Relaxed structures: Cr

Shear strain was applied to pure Cr between [001] and [110]. The strain is the decrease of the right angle between them, in hundredths of a radian. Only the atoms relaxed in the strained cells.

Cr (Im-3m), relaxed in r2SCAN (VASP):
{"group": "Im-3m", "cell": {"a": 2.82}, "sites": [["Cr", "2a", 0, 0, 0]]}

Cr (Im-3m), relaxed in optPBE-vdW (VASP):
{"group": "Im-3m", "cell": {"a": 2.848}, "sites": [["Cr", "2a", 0, 0, 0]]}

Cr (Im-3m), relaxed in LDA (GPAW):
{"group": "Im-3m", "cell": {"a": 2.79}, "sites": [["Cr", "2a", 0, 0, 0]]}

Cr (Im-3m), relaxed in MS2 (VASP):
{"group": "Im-3m", "cell": {"a": 2.809}, "sites": [["Cr", "2a", 0, 0, 0]]}

Cr (Im-3m), relaxed in BLYP (SIESTA):
{"group": "Im-3m", "cell": {"a": 2.878}, "sites": [["Cr", "2a", 0, 0, 0]]}

Cr (Im-3m), +2.25% shear strain between [001] and [110], relaxed in r2SCAN (VASP):
{"group": "C2/m", "cell": {"a": 2.82, "b": 3.988, "c": 2.416, "beta": 124.4}, "sites": [["Cr", "2a", 0, 0, 0]]}

Cr (Im-3m), +2.25% shear strain between [001] and [110], relaxed in PBEsol (VASP):
{"group": "C2/m", "cell": {"a": 2.812, "b": 3.977, "c": 2.41, "beta": 124.4}, "sites": [["Cr", "2a", 0, 0, 0]]}

Cr (Im-3m), +2.25% shear strain between [001] and [110], relaxed in optPBE-vdW (VASP):
{"group": "C2/m", "cell": {"a": 2.848, "b": 4.028, "c": 2.44, "beta": 124.4}, "sites": [["Cr", "2a", 0, 0, 0]]}

Cr (Im-3m), +2.25% shear strain between [001] and [110], relaxed in MS2 (VASP):
{"group": "C2/m", "cell": {"a": 2.81, "b": 3.973, "c": 2.407, "beta": 124.4}, "sites": [["Cr", "2a", 0, 0, 0]]}

Cr (Im-3m), +2.25% shear strain between [001] and [110], relaxed in BLYP (SIESTA):
{"group": "C2/m", "cell": {"a": 2.878, "b": 4.07, "c": 2.466, "beta": 124.4}, "sites": [["Cr", "2a", 0, 0, 0]]}

Cr (Im-3m), +4.5% shear strain between [001] and [110], relaxed in r2SCAN (VASP):
{"group": "C2/m", "cell": {"a": 2.821, "b": 3.988, "c": 2.39, "beta": 123.54}, "sites": [["Cr", "2a", 0, 0, 0]]}

Cr (Im-3m), +4.5% shear strain between [001] and [110], relaxed in PBEsol (VASP):
{"group": "C2/m", "cell": {"a": 2.813, "b": 3.977, "c": 2.384, "beta": 123.54}, "sites": [["Cr", "2a", 0, 0, 0]]}

Cr (Im-3m), +4.5% shear strain between [001] and [110], relaxed in optPBE-vdW (VASP):
{"group": "C2/m", "cell": {"a": 2.849, "b": 4.028, "c": 2.414, "beta": 123.54}, "sites": [["Cr", "2a", 0, 0, 0]]}

Cr (Im-3m), +4.5% shear strain between [001] and [110], relaxed in MS2 (VASP):
{"group": "C2/m", "cell": {"a": 2.81, "b": 3.973, "c": 2.381, "beta": 123.54}, "sites": [["Cr", "2a", 0, 0, 0]]}

Cr (Im-3m), +4.5% shear strain between [001] and [110], relaxed in BLYP (SIESTA):
{"group": "C2/m", "cell": {"a": 2.878, "b": 4.07, "c": 2.439, "beta": 123.54}, "sites": [["Cr", "2a", 0, 0, 0]]}

Cr (Im-3m), +6.75% shear strain between [001] and [110], relaxed in r2SCAN (VASP):
{"group": "C2/m", "cell": {"a": 2.822, "b": 3.988, "c": 2.365, "beta": 122.67}, "sites": [["Cr", "2a", 0, 0, 0]]}

Cr (Im-3m), +6.75% shear strain between [001] and [110], relaxed in optPBE-vdW (VASP):
{"group": "C2/m", "cell": {"a": 2.85, "b": 4.028, "c": 2.388, "beta": 122.67}, "sites": [["Cr", "2a", 0, 0, 0]]}

Cr (Im-3m), +6.75% shear strain between [001] and [110], relaxed in LDA (GPAW):
{"group": "C2/m", "cell": {"a": 2.792, "b": 3.946, "c": 2.339, "beta": 122.67}, "sites": [["Cr", "2a", 0, 0, 0]]}

Cr (Im-3m), +6.75% shear strain between [001] and [110], relaxed in BLYP (SIESTA):
{"group": "C2/m", "cell": {"a": 2.879, "b": 4.07, "c": 2.413, "beta": 122.67}, "sites": [["Cr", "2a", 0, 0, 0]]}
